Pb3CdTe4 (Pmmm)

Pb3CdTe4 was built from Pb3CdS4 (Pmmm; itself made from PbS by substitution) by replacing S by Te.

We optimised the atoms and lattice with plane-wave r2SCAN in our DFT code, keeping the symmetry. For comparison we relaxed it with the hybrid HSE06 (our DFT code), PBEsol (our DFT code) and r2SCAN+rVV10+SOC (our DFT code).

Computing times, on virtual CPUs of a shared Intel Xeon server
Method | k-points | One run
r2SCAN (our DFT code) | 7×5×3 | 1.8 min on 1 CPU
r2SCAN (VASP) | 7×5×3 | not given
PBEsol (our DFT code) | 7×5×3 | 61 s on 1 CPU
r2SCAN+rVV10+SOC (our DFT code) | 7×5×3 | 2.5 min on 2 CPUs
MN12-SX (VASP) | 4×3×2 | not given
HSE06 (our DFT code) | 4×3×2 | 2 min on 2 CPUs
One run is the wall time to compute the 8-atom cell from scratch, at fixed geometry with those k-points, plus any analysis of its bands, orbitals and charges, which differs between methods. Semilocal runs correct the energies, forces and stresses of HSE06 (our DFT code) for a coarse k-mesh, and a single run's time leaves them out.

The HSE06 k-mesh is coarse, which can put its gap about 0.1 eV off.

Property | Method and value
Band gap (eV) | r2SCAN gives 0.00, HSE06 gives 0.11, PBEsol gives 0.00, r2SCAN+rVV10+SOC gives 0.00
Formation energy (eV/atom) | r2SCAN gives −0.470, HSE06 gives −0.437, PBEsol gives −0.332, r2SCAN+rVV10+SOC gives −0.388
Volume per atom (Å³) | r2SCAN gives 33.18, HSE06 gives 32.94, PBEsol gives 31.81, r2SCAN+rVV10+SOC gives 32.37
Bulk modulus (GPa) | PBEsol gives 46
Shear modulus (GPa) | PBEsol gives 23
Debye temperature from elasticity (K) | PBEsol gives 178

It has no band gap in r2SCAN. The hybrid MN12-SX in the program VASP disagrees on the band gap, giving 0.40 eV.

At 0 K, r2SCAN finds it unstable, with imaginary vibration at the zone centre (down to 39i cm⁻¹).

data_Pb3CdTe4
_symmetry_space_group_name_H-M 'Pmmm'
_symmetry_Int_Tables_number 47
_cell_length_a 4.532
_cell_length_b 6.453
_cell_length_c 9.077
_cell_angle_alpha 90
_cell_angle_beta 90
_cell_angle_gamma 90
loop_
_atom_site_label
_atom_site_fract_x
_atom_site_fract_y
_atom_site_fract_z
Te1 0 0.5 0
Te2 0.5 0 0.2683
Te3 0 0.5 0.5
Cd1 0 0 0.5
Pb1 0 0 0
Pb2 0.5 0.5 0.2536

Cd has 6 Te at 3.09 to 3.23 Å.